Relaxed structures: CsTaI6

One point defect at a time was put into CsTaI6: I vacancy (site 1 of 3); Ta vacancy. The perfect cell has 32 atoms. Its lattice was held, and the atoms relaxed.

CsTaI6 (C2/c), relaxed in r2SCAN:
{"group": "C2/c", "cell": {"a": 13.855, "b": 7.277, "c": 14.06, "beta": 101.51}, "sites": [["Cs", "4e", 0, 0.0838, 0.75], ["I", "8f", 0.0771, 0.3985, 0.3958], ["I", "8f", 0.1492, 0.0617, 0.0339], ["I", "8f", 0.2122, 0.4081, 0.6676], ["Ta", "4d", 0.25, 0.25, 0.5]]}

CsTaI6 (C2/c), relaxed in PBEsol:
{"group": "C2/c", "cell": {"a": 13.394, "b": 7.047, "c": 13.639, "beta": 101.28}, "sites": [["Cs", "4e", 0, 0.0797, 0.75], ["I", "8f", 0.0726, 0.4038, 0.3953], ["I", "8f", 0.1471, 0.0706, 0.0341], ["I", "8f", 0.2117, 0.4101, 0.6723], ["Ta", "4d", 0.25, 0.25, 0.5]]}

A neutral I vacancy (site 1 of 3) in CsTaI6 (C2/c), 32-atom cell, spin-polarized, relaxed in r2SCAN:
31
Lattice="0 -7.2771 0 -6.9275 3.6385 -0.011 -1.2749 3.6385 -27.5578" pbc="T T T"
I -6.345 0.546 -27.12
I -2.768 -0.675 -26.074
I -5.896 4.405 -25.271
Cs -2.198 3.054 -24.222
I -5.432 0.855 -23.078
I -4.811 4.066 -21.198
Ta -5.672 1.593 -20.446
I -7.768 -0.163 -20.331
I -3.585 0.45 -19.365
I -6.836 2.852 -18.293
Cs -3.235 -3.071 -17.12
I -6.483 -0.755 -16.092
I -2.662 0.674 -15.235
I -6.007 3.11 -14.226
Ta -7.482 5.39 -13.781
I -2.059 -3.262 -13.304
I -5.395 -0.803 -12.342
I -1.585 0.606 -11.477
Cs -4.78 2.967 -10.317
I -1.076 -2.985 -9.186
I -4.176 -0.747 -8.338
I -0.582 0.449 -7.373
Ta -2.075 -1.813 -6.888
I -3.568 -4.075 -6.403
I -6.902 0.757 -5.453
I -3.074 -0.64 -4.593
Cs -6.298 -2.951 -3.463
I -2.558 -4.22 -2.289
I -5.678 0.825 -1.461
I -2.094 -0.363 -0.473
Ta -3.595 -5.375 -0.005

A neutral I vacancy (site 1 of 3) in CsTaI6 (C2/c), 32-atom cell, spin-polarized, relaxed in PBEsol:
31
Lattice="0 -7.0471 0 -6.697 3.5236 -0.0217 -1.2764 3.5236 -26.7563" pbc="T T T"
I -6.192 0.606 -26.342
I -2.65 -0.613 -25.301
I -5.742 4.268 -24.475
Cs -2.144 2.982 -23.602
I -5.293 0.849 -22.456
I -4.612 4.012 -20.578
Ta -5.544 1.589 -19.868
I -7.534 -0.242 -19.724
I -3.495 0.479 -18.743
I -6.751 2.826 -17.781
Cs -3.196 -2.994 -16.535
I -6.304 -0.716 -15.693
I -2.679 0.61 -14.812
I -5.828 2.924 -13.854
Ta -7.267 5.197 -13.372
I -2.059 -3.123 -12.889
I -5.179 -0.775 -11.99
I -1.585 0.531 -11.088
Cs -4.635 2.883 -10.012
I -1.022 -2.926 -8.98
I -4.099 -0.705 -8.111
I -0.531 0.487 -7.175
Ta -2.002 -1.766 -6.691
I -3.472 -4.019 -6.21
I -6.602 0.694 -5.298
I -2.984 -0.605 -4.407
Cs -6.077 -2.888 -3.389
I -2.437 -4.054 -2.291
I -5.546 0.768 -1.425
I -1.984 -0.403 -0.486
Ta -3.462 -5.195 -0.032

A neutral Ta vacancy in CsTaI6 (C2/c), 32-atom cell, relaxed in r2SCAN (doubtful: the cell, or its vacuum, may be too small for this result):
{"group": "P-1", "cell": {"a": 7.277, "b": 7.825, "c": 27.826, "alpha": 84.1, "beta": 82.49, "gamma": 62.29}, "sites": [["Cs", "2i", 0.0839, 0.1418, 0.377], ["Cs", "2i", 0.1593, 0.559, 0.8615], ["I", "2i", 0.0876, 0.7184, 0.4829], ["I", "2i", 0.166, 0.7023, 0.9935], ["I", "2i", 0.1851, 0.6182, 0.3355], ["I", "2i", 0.1993, 0.9995, 0.2376], ["I", "2i", 0.2093, 0.0516, 0.8309], ["I", "2i", 0.2287, 0.4311, 0.7279], ["I", "2i", 0.2948, 0.4921, 0.1982], ["I", "2i", 0.2986, 0.3211, 0.0398], ["I", "2i", 0.3374, 0.9196, 0.6955], ["I", "2i", 0.3534, 0.9582, 0.0903], ["I", "2i", 0.3807, 0.3362, 0.5829], ["I", "2i", 0.4738, 0.7924, 0.5528], ["Ta", "1h", 0.5, 0.5, 0.5], ["Ta", "2i", 0.0163, 0.212, 0.7472]]}

A neutral Ta vacancy in CsTaI6 (C2/c), 32-atom cell, relaxed in PBEsol (doubtful: the cell, or its vacuum, may be too small for this result):
{"group": "P-1", "cell": {"a": 7.047, "b": 7.567, "c": 27.018, "alpha": 83.95, "beta": 82.51, "gamma": 62.25}, "sites": [["Cs", "2i", 0.0817, 0.1393, 0.3775], ["Cs", "2i", 0.1515, 0.5627, 0.8603], ["I", "2i", 0.0771, 0.7227, 0.4823], ["I", "2i", 0.1632, 0.7113, 0.9916], ["I", "2i", 0.1926, 0.6103, 0.3385], ["I", "2i", 0.2061, 0.0526, 0.8325], ["I", "2i", 0.2123, 0.9982, 0.2382], ["I", "2i", 0.2299, 0.4404, 0.7262], ["I", "2i", 0.3012, 0.3194, 0.0389], ["I", "2i", 0.3065, 0.4788, 0.1986], ["I", "2i", 0.3441, 0.9135, 0.6952], ["I", "2i", 0.3518, 0.9503, 0.0923], ["I", "2i", 0.3779, 0.3328, 0.5849], ["I", "2i", 0.473, 0.802, 0.5531], ["Ta", "1h", 0.5, 0.5, 0.5], ["Ta", "2i", 0.0121, 0.2152, 0.7463]]}
